Relaxed structures: ReB2

In ReB2, every B atom was replaced by C or P. Each began in the structure of ReB2, and the atoms and the lattice relaxed within its symmetry.

ReC2 (P63/mmc), unstable to distortion according to a learned potential, relaxed in PBE (GPAW):
{"group": "P6_3/mmc", "cell": {"a": 3.157, "c": 6.725}, "sites": [["C", "4f", "1/3", "2/3", 0.5889], ["Re", "2c", "1/3", "2/3", 0.25]]}

ReP2 (P63/mmc), unstable to distortion according to a learned potential, relaxed in PBE (GPAW):
{"group": "P6_3/mmc", "cell": {"a": 3.789, "c": 7.678}, "sites": [["P", "4f", "1/3", "2/3", 0.5952], ["Re", "2c", "1/3", "2/3", 0.25]]}

ReP2 (P63/mmc), unstable to distortion according to a learned potential, relaxed in r2SCAN (VASP):
{"group": "P6_3/mmc", "cell": {"a": 3.771, "c": 7.646}, "sites": [["P", "4f", "1/3", "2/3", 0.5964], ["Re", "2c", "1/3", "2/3", 0.25]]}

ReC2 (P63/mmc), held on the lattice of ReB2, relaxed in PBE (GPAW):
{"group": "P6_3/mmc", "cell": {"a": 2.91, "c": 7.493}, "sites": [["C", "4f", "1/3", "2/3", 0.5524], ["Re", "2c", "1/3", "2/3", 0.25]]}
